Relaxed structures: CaMg

The outermost plane of Ca on both faces of a (11-20) film of CaMg was replaced by Li, Sr or La. The film has 8 atoms in its cell. They relaxed, at the in-plane lattice that an earlier step gave it.

A (11-20) film of CaMg, about 7 Å thick ({110} on the underlying cubic axes), relaxed in PBE (VASP):
8
Lattice="5.9384 0.0109 0 -2.3208 5.9803 0 0 0 18.5682" pbc="T T F"
Ca -1.16 2.99 6.384
Mg 2.969 0.005 7.113
Mg 1.809 2.996 8.214
Ca 0 0 8.512
Ca -1.16 2.99 10.056
Mg 2.969 0.005 10.355
Mg 1.809 2.996 11.455
Ca 0 0 12.184

A (11-20) film of CaMg, about 7 Å thick ({110} on the underlying cubic axes), with Li for the outermost Ca, relaxed in PBE (VASP):
8
Lattice="5.9384 0.0109 0 -2.3208 5.9803 0 0 0 18.7884" pbc="T T F"
Li -1.16 2.99 6.857
Mg 2.969 0.005 7.303
Mg 1.809 2.996 8.234
Ca 0 0 8.626
Ca -1.16 2.99 10.163
Mg 2.969 0.005 10.554
Mg 1.809 2.996 11.486
Li 0 0 11.932

A (11-20) film of CaMg, about 7 Å thick ({110} on the underlying cubic axes), with Sr for the outermost Ca, relaxed in PBE (VASP):
8
Lattice="5.9384 0.0109 0 -2.3208 5.9803 0 0 0 18.7884" pbc="T T F"
Sr -1.16 2.99 6.237
Mg 2.969 0.005 7.255
Mg 1.809 2.996 8.34
Ca 0 0 8.649
Ca -1.16 2.99 10.139
Mg 2.969 0.005 10.448
Mg 1.809 2.996 11.533
Sr 0 0 12.552

A (11-20) film of CaMg, about 7 Å thick ({110} on the underlying cubic axes), with La for the outermost Ca, relaxed in PBE (VASP):
8
Lattice="5.9384 0.0109 0 -2.3208 5.9803 0 0 0 18.7884" pbc="T T F"
La -1.16 2.99 6.543
Mg 2.969 0.005 7.096
Mg 1.809 2.996 8.381
Ca 0 0 8.543
Ca -1.16 2.99 10.246
Mg 2.969 0.005 10.407
Mg 1.809 2.996 11.693
La 0 0 12.245
